Relaxed structures: Mo3VSe8

One point defect at a time was put into Mo3VSe8: Se vacancy (site 4 of 4); O interstitial. The perfect cell has 24 atoms. Its lattice was held, and the atoms relaxed.

Mo3VSe8 (Imm2), relaxed in rVV10:
{"group": "Imm2", "cell": {"a": 3.359, "b": 25.902, "c": 5.83}, "sites": [["Mo", "2b", 0, 0.5, 0.3338], ["Mo", "4d", 0, 0.2499, 0.666], ["Se", "4d", 0, 0.0638, 0.6614], ["Se", "4d", 0, 0.1851, 0.3324], ["Se", "4d", 0, 0.315, 0.3332], ["Se", "4d", 0, 0.4374, 0.6734], ["V", "2a", 0, 0, 0.3332]]}

A neutral Se vacancy (site 4 of 4) in Mo3VSe8 (Imm2), 24-atom cell, spin-polarized, relaxed in rVV10:
23
Lattice="-6.718 0 0 -3.359 0 5.8304 -1.6795 12.9512 -2.9152" pbc="T T T"
Se -3.358 11.301 -1.946
Se -5.038 4.792 -0.967
Se -1.682 4.792 -0.968
Se -5.043 8.161 -0.97
Se -1.678 8.159 -0.968
Mo -8.38 12.936 -0.944
Mo -5.054 12.936 -0.945
Se -5.037 1.545 0.897
Se -1.678 1.633 0.971
Mo -8.399 6.473 0.976
Mo -5.04 6.477 0.974
Se -8.391 11.33 1.044
Se -5.043 11.33 1.044
Se -6.716 4.791 1.946
Se -3.363 4.789 1.944
Se -6.72 8.16 1.946
Se -3.36 8.16 1.95
Se -6.712 1.662 3.87
Se -3.363 1.662 3.87
Mo -10.078 6.469 3.889
Mo -6.719 6.475 3.889
V -8.396 0.058 4.759
V -5.037 0.023 4.868

A neutral Se vacancy (site 4 of 4) in Mo3VSe8 (Imm2), 24-atom cell, spin-polarized, relaxed in r2SCAN+rVV10 (doubtful):
23
Lattice="-6.6172 0 0 -3.3086 0 5.7437 -1.6543 12.9041 -2.8718" pbc="T T T"
Se -3.3 11.28 -1.912
Se -4.963 4.801 -0.956
Se -1.657 4.802 -0.957
Se -4.968 8.11 -0.959
Se -1.653 8.108 -0.957
Mo -8.279 12.898 -0.912
Mo -4.956 12.894 -0.921
Se -4.963 1.501 0.903
Se -1.651 1.612 0.954
Mo -8.273 6.453 0.957
Mo -4.965 6.457 0.956
Se -8.258 11.293 1.031
Se -4.975 11.301 1.033
Se -6.616 4.8 1.913
Se -3.313 4.798 1.912
Se -6.62 8.109 1.914
Se -3.31 8.108 1.918
Se -3.314 1.641 3.817
Se -6.609 1.654 3.82
Mo -9.927 6.45 3.827
Mo -6.619 6.455 3.828
V -8.262 0.054 4.677
V -4.969 0.012 4.778

A neutral O interstitial in Mo3VSe8 (Imm2), 24-atom cell, relaxed in rVV10:
25
Lattice="-6.718 0 0 -3.359 0 5.8304 -1.6795 12.9512 -2.9152" pbc="T T T"
Se -3.345 11.285 -1.981
Se -6.549 11.083 -1.485
Se -4.977 4.783 -1.006
Se -1.614 4.79 -0.997
Se -4.962 8.117 -1.016
Se -1.627 8.148 -1.003
Se -5.336 11.117 0.636
Se -1.568 1.717 0.869
Se -4.902 1.768 0.945
Mo -8.343 6.476 0.941
Mo -4.98 6.467 0.939
Se -8.512 11.404 1.078
Mo -6.652 0 1.945
Mo -3.239 0.1 1.871
Se -6.663 4.787 1.901
Se -3.299 4.789 1.91
Se -6.663 8.147 1.914
Se -3.309 8.157 1.916
O -11.406 12.607 2.691
Se -6.564 1.782 3.821
Se -3.275 1.764 3.774
Mo -6.65 6.455 3.847
Mo -10.019 6.466 3.852
V -5.01 0.005 4.785
V -8.257 0.248 4.777

A neutral O interstitial in Mo3VSe8 (Imm2), 24-atom cell, relaxed in r2SCAN+rVV10:
25
Lattice="-6.6172 0 0 -3.3086 0 5.7437 -1.6543 12.9041 -2.8718" pbc="T T T"
Se -3.309 11.268 -1.944
Se -6.459 11.062 -1.448
Se -4.889 4.789 -0.998
Se -1.575 4.795 -0.991
Se -4.874 8.074 -1.005
Se -1.587 8.099 -0.995
Mo -8.215 12.903 -0.95
Se -5.276 11.094 0.625
Se -4.84 1.738 0.935
Se -1.554 1.686 0.861
Mo -4.89 6.445 0.918
Mo -8.203 6.452 0.919
Se -8.398 11.384 1.066
Mo -3.204 0.098 1.848
Se -6.548 4.792 1.867
Se -3.235 4.794 1.874
Se -6.548 8.098 1.878
Se -3.243 8.105 1.879
O -11.253 12.56 2.666
Se -3.24 1.732 3.722
Se -6.476 1.752 3.773
Mo -9.854 6.446 3.788
Mo -6.537 6.436 3.784
V -4.948 0.001 4.718
V -8.152 0.247 4.711
